NbWMo6 (Pm)

The starting structure is that of Mo (Im-3m), with 1/8 of the Mo replaced by Nb and 1/8 of the Mo replaced by W in one ordered arrangement.

GPAW relaxed the cell in PBEsol, with GPAW's PBE PAW data sets, plane waves to 550 eV, Gaussian smearing of 0.1 eV. That geometry also served for r2SCAN (Quantum ESPRESSO). A copy was also relaxed with the machine-learned potential SevenNet-l3i5 and PBE+rVV10L (VASP).

Computing times, on virtual CPUs of a shared server
Method | k-points | One run
PBEsol (GPAW) | 14×8×4 | 3 min on 8 CPUs
PBE+rVV10L (VASP) | 14×8×4 | not given
r2SCAN (Quantum ESPRESSO) | 14×8×4 | not given
SevenNet-l3i5 | n/a | under 1 s on 1 CPU
One run is the wall time to compute the 8-atom cell from scratch, at fixed geometry with those k-points, plus any analysis of its bands, orbitals and charges, which differs between methods.

The density of states is a broadened average over interpolated bands, and can be 20% or more from the value at the Fermi level itself.

The crystal is monoclinic (Pm). Its primitive cell in fractional coordinates:
a, b, c = 2.723, 4.458, 10.316 Å; α, β, γ = 90°, 94.85°, 90°
Nb 0.1203 0.5 0.3742
Mo 0.0016 0 0.9985
Mo 0.7491 0 0.2474
Mo 0.3778 0.5 0.1216
Mo 0.2497 0 0.7522
Mo 0.8735 0.5 0.6278
Mo 0.625 0.5 0.8752
W 0.503 0 0.503

At 0 K, SevenNet-l3i5 finds no imaginary vibration in a supercell of 64 atoms.

Property | Method and value
Formation energy (eV/atom) | PBEsol gives −0.038, SevenNet-l3i5 gives −0.057, PBE+rVV10L gives −0.030
Volume per atom (Å³) | PBEsol gives 15.60, SevenNet-l3i5 gives 16.16, PBE+rVV10L gives 15.97
Bulk modulus (GPa) | SevenNet-l3i5 gives 261
Density of states at E_F (states/eV per atom) | PBEsol gives 0.57, r2SCAN gives 0.50, PBE+rVV10L gives 0.57

It has no band gap in PBEsol, and the states at the Fermi level are mainly Mo d.